Relaxed structures: Al3B5N8

In Al3B5N8, every Al atom was replaced by Sc, In or Sb. Each began in the structure of Al3B5N8, and the atoms and the lattice relaxed within its symmetry.

Sc3B5N8 (P3m1), held on the lattice of Al3B5N8, relaxed in r2SCAN+D3(BJ):
{"group": "P3m1", "cell": {"a": 2.624, "c": 27.125}, "sites": [["B", "1a", 0, 0, 0.0495], ["B", "1a", 0, 0, 0.1804], ["B", "1a", 0, 0, 0.3112], ["B", "1a", 0, 0, 0.5623], ["B", "1a", 0, 0, 0.9186], ["N", "1b", "1/3", "2/3", 0.1806], ["N", "1b", "1/3", "2/3", 0.5247], ["N", "1b", "1/3", "2/3", 0.7036], ["N", "1b", "1/3", "2/3", 0.9193], ["N", "1c", "2/3", "1/3", 0.0498], ["N", "1c", "2/3", "1/3", 0.3114], ["N", "1c", "2/3", "1/3", 0.5944], ["N", "1c", "2/3", "1/3", 0.8115], ["Sc", "1a", 0, 0, 0.4723], ["Sc", "1a", 0, 0, 0.6512], ["Sc", "1a", 0, 0, 0.7591]]}

Sc3B5N8 (P3m1), held on the lattice of Al3B5N8, relaxed in PBE+D3(BJ):
{"group": "P3m1", "cell": {"a": 2.625, "c": 27.025}, "sites": [["B", "1a", 0, 0, 0.0506], ["B", "1a", 0, 0, 0.1864], ["B", "1a", 0, 0, 0.3218], ["B", "1a", 0, 0, 0.5575], ["B", "1a", 0, 0, 0.9165], ["N", "1b", "1/3", "2/3", 0.1866], ["N", "1b", "1/3", "2/3", 0.5209], ["N", "1b", "1/3", "2/3", 0.7004], ["N", "1b", "1/3", "2/3", 0.9173], ["N", "1c", "2/3", "1/3", 0.0509], ["N", "1c", "2/3", "1/3", 0.3218], ["N", "1c", "2/3", "1/3", 0.5901], ["N", "1c", "2/3", "1/3", 0.8088], ["Sc", "1a", 0, 0, 0.4675], ["Sc", "1a", 0, 0, 0.6469], ["Sc", "1a", 0, 0, 0.7561]]}
